Monoclinic Ti4NbMo3Fe4 from first principles

This crystal was built from ScMoFe (Imma) by replacing Sc by Ti, then replacing 25% of the Mo by Nb in an ordered pattern.

r2SCAN: meta-GGA DFT (VASP), gave the structure
PBEsol: plane-wave DFT (Quantum ESPRESSO), relaxed for itself
MACE-MPA-0: machine-learned potential, relaxed for itself

Computing times, on virtual CPUs of a shared AMD EPYC server
Method | k-points | One run
r2SCAN (VASP) | 6×6×5 | not given
r2SCAN (GPAW) | 6×6×5 | 9.3 min on 8 CPUs
PBEsol (Quantum ESPRESSO) | 6×6×5 | not given
MACE-MPA-0 | n/a | under 1 s on 1 CPU
One run is the wall time to compute the 12-atom cell from scratch, at fixed geometry with those k-points, plus any analysis of its bands, orbitals and charges, which differs between methods.

The properties listed below are for a state with no moment on Fe. The density of states is a broadened average over interpolated bands, and can be 20% or more from the value at the Fermi level itself.

The crystal is monoclinic, P2/m (No. 10), with a = 5.138 Å, b = 5.143 Å, c = 6.627 Å, β = 90.1°. Its sites are Ti 2m (0.252, 0, 0.612), 2n (0.747, 1/2, 0.119); Fe 4o (0.254, 0.251, 0.252); Nb 1a (0, 0, 0); Mo 1h (1/2, 1/2, 1/2), 1d (1/2, 0, 0), 1f (0, 1/2, 1/2).

Property | Method and value
Formation energy (eV/atom) | r2SCAN gives 0.097, MACE-MPA-0 gives −0.045
Volume per atom (Å³) | r2SCAN gives 14.59, PBEsol gives 14.28, MACE-MPA-0 gives 15.01
Bulk modulus (GPa) | MACE-MPA-0 gives 161
Density of states within 0.4 eV of E_F (states/eV per atom) | r2SCAN gives 0.96, PBEsol gives 1.10

It has no band gap in r2SCAN, and the states at the Fermi level are mainly Fe d and Ti d.

At 0 K, MACE-MPA-0 finds no imaginary vibration in a supercell of 48 atoms. In r2SCAN it is unstable against its elements.